Relaxed structures: Sr2ScRuO6

In Sr2ScRuO6, one O atom in 18 was replaced by N or F. All runs used one cell of 30 atoms, in which the atoms and the lattice relaxed.

Sr2ScRuO6 (R-3), spin-polarized, not the ground state, relaxed in HISS:
{"group": "R-3", "cell": {"a": 5.615, "c": 13.649}, "sites": [["O", "18f", 0.0132, 0.5487, 0.2472], ["Ru", "3b", 0, 0, 0.5], ["Sc", "3a", 0, 0, 0], ["Sr", "6c", 0, 0, 0.2505]]}

Sr2ScRuO6 (R-3), spin-polarized, not the ground state, relaxed in HSE06:
{"group": "R-3", "cell": {"a": 5.638, "c": 13.694}, "sites": [["O", "18f", 0.0127, 0.4619, 0.2474], ["Ru", "3b", 0, 0, 0.5], ["Sc", "3a", 0, 0, 0], ["Sr", "6c", 0, 0, 0.2506]]}

N substituting for O in Sr2ScRuO6 (R-3), 1 in 18, spin-polarized, not the ground state, relaxed in r2SCAN:
30
Lattice="-5.6295 0.0441 -0.0175 -2.8528 4.9208 -0.0047 -0.0421 -0.011 -13.8517" pbc="T T T"
O -6.903 4.152 -12.856
Sr -2.863 1.656 -12.757
O -4.17 3.829 -12.647
O -5.82 1.628 -12.515
Ru -5.697 3.331 -11.561
O -2.757 0.123 -10.648
Sr -0.117 0.02 -10.482
O -7.212 2.85 -10.435
O -4.508 2.489 -10.247
Sc -2.796 1.689 -9.281
O -1.389 0.716 -8.223
N -4.382 0.505 -8.084
Sr -5.575 3.255 -8.02
O -3.047 3.057 -7.799
Ru -8.404 4.93 -7.002
O -5.543 1.696 -5.923
O -4.357 4.377 -5.847
Sr -2.754 1.662 -5.705
O -7.265 4.092 -5.638
Sc -5.625 3.304 -4.644
O -4.008 2.533 -3.58
Sr -5.592 0.048 -3.51
O -1.289 2.187 -3.388
O -5.777 4.91 -3.292
Ru -2.815 1.669 -2.316
O -2.7 3.356 -1.338
O -4.339 1.162 -1.208
Sr -5.667 3.338 -1.19
O -1.624 0.81 -1.021
Sc -5.625 0.064 -0.041

N substituting for O in Sr2ScRuO6 (R-3), 1 in 18, spin-polarized, not the ground state, relaxed in PBEsol:
30
Lattice="-5.6129 0.0388 -0.0099 -2.8401 4.8821 -0.0044 -0.0233 -0.001 -13.7292" pbc="T T T"
O -6.875 4.15 -12.698
Sr -2.835 1.634 -12.647
O -4.147 3.78 -12.567
O -5.832 1.615 -12.4
Ru -5.658 3.302 -11.44
O -2.67 0.117 -10.522
Sr -0.08 0.019 -10.393
O -7.138 2.843 -10.272
O -4.442 2.444 -10.178
Sc -2.788 1.669 -9.189
O -1.342 0.754 -8.106
N -4.3 0.521 -8.012
Sr -5.565 3.241 -7.975
O -3.039 3.097 -7.752
Ru -8.386 4.908 -6.943
O -5.496 1.702 -5.9
Sr -2.763 1.656 -5.655
O -4.317 4.365 -5.746
O -7.228 4.06 -5.619
Sc -5.617 3.278 -4.595
O -4.016 2.514 -3.54
Sr -8.427 4.91 -3.475
O -1.307 2.135 -3.41
O -5.814 4.852 -3.256
Ru -2.815 1.646 -2.297
O -2.645 3.327 -1.334
O -4.32 1.166 -1.161
Sr -5.656 3.305 -1.155
O -1.613 0.778 -1.035
Sc -5.615 0.05 -0.026

F substituting for O in Sr2ScRuO6 (R-3), 1 in 18, spin-polarized, not the ground state, relaxed in r2SCAN:
30
Lattice="-5.6521 0.0145 0.0135 -2.8386 4.9071 0.0134 0.0327 -0.0187 -13.8032" pbc="T T T"
Sr -2.777 1.613 -12.7
O -6.815 4.188 -12.724
O -4.076 3.802 -12.563
O -5.794 1.621 -12.496
Ru -5.61 3.286 -11.491
O -2.626 0.043 -10.489
Sr -5.642 0.033 -10.438
O -7.147 2.782 -10.369
O -4.431 2.351 -10.205
Sc -2.725 1.69 -9.26
O -1.131 0.84 -8.207
Sr -5.585 3.213 -8.056
F -4.028 0.475 -8.011
O -2.997 3.143 -7.825
Ru -2.916 4.856 -6.83
O -5.504 1.688 -5.921
O -4.422 4.389 -5.802
Sr -2.849 1.672 -5.642
O -7.316 4.047 -5.606
Sc -5.684 3.261 -4.564
O -4.047 2.559 -3.529
O -1.316 2.155 -3.417
Sr -2.827 4.889 -3.379
O -5.856 4.884 -3.29
Ru -2.833 1.633 -2.289
O -2.649 3.291 -1.266
O -4.357 1.117 -1.181
O -1.617 0.717 -1.066
Sr -5.672 3.297 -1.13
Sc -5.641 0.02 0.004

F substituting for O in Sr2ScRuO6 (R-3), 1 in 18, spin-polarized, not the ground state, relaxed in PBEsol:
30
Lattice="-5.6326 0.0202 0.0081 -2.8338 4.8782 0.0058 0.0195 -0.0049 -13.7244" pbc="T T T"
O -6.81 4.185 -12.659
Sr -2.778 1.613 -12.642
O -4.077 3.771 -12.519
O -5.815 1.618 -12.419
Ru -5.605 3.284 -11.432
O -2.601 0.079 -10.45
Sr -0.01 0.037 -10.399
O -7.13 2.812 -10.289
O -4.429 2.354 -10.15
Sc -2.727 1.694 -9.215
O -1.163 0.852 -8.147
F -4.047 0.46 -7.999
Sr -5.579 3.206 -8.03
O -3.023 3.142 -7.773
Ru -2.92 4.836 -6.795
O -5.443 1.697 -5.926
O -4.402 4.397 -5.746
Sr -2.847 1.675 -5.605
O -7.292 4.022 -5.585
Sc -5.675 3.248 -4.541
O -4.043 2.547 -3.512
O -1.318 2.11 -3.434
Sr -2.82 4.853 -3.356
O -5.868 4.84 -3.268
Ru -2.826 1.623 -2.282
O -2.611 3.282 -1.28
O -4.338 1.135 -1.158
O -1.606 0.706 -1.068
Sr -5.656 3.284 -1.124
Sc -5.62 0.025 -0.001

F substituting for O in Sr2ScRuO6 (R-3), 1 in 18, spin-polarized, not the ground state, relaxed in HSE06:
30
Lattice="-5.6271 0.0044 0.0283 -2.8172 4.9018 0.0415 0.0684 -0.0771 -13.7911" pbc="T T T"
Sr -2.729 1.559 -12.663
O -6.709 4.117 -12.7
O -5.687 1.575 -12.478
O -4.001 3.757 -12.473
Ru -5.542 3.221 -11.454
O -2.615 -0.047 -10.48
Sr -5.572 -0.033 -10.389
O -7.098 2.686 -10.413
O -4.402 2.288 -10.186
Sc -2.667 1.639 -9.22
O -1.051 0.8 -8.227
F -3.945 0.404 -7.999
Sr -5.498 3.138 -7.953
O -2.947 3.056 -7.832
Ru -2.862 4.811 -6.813
O -5.515 1.649 -5.808
O -4.426 4.359 -5.783
Sr -2.816 1.648 -5.645
O -7.295 3.998 -5.553
Sc -5.634 3.245 -4.569
Sr 0.002 0.001 -3.463
O -3.988 2.569 -3.488
O -2.973 0.018 -3.296
O -1.289 2.196 -3.296
Ru -2.82 1.636 -2.267
O -4.359 1.095 -1.21
O -2.681 3.264 -1.207
Sr -5.648 3.291 -1.13
O -1.652 0.716 -1.023
Sc -5.619 0.015 0.01
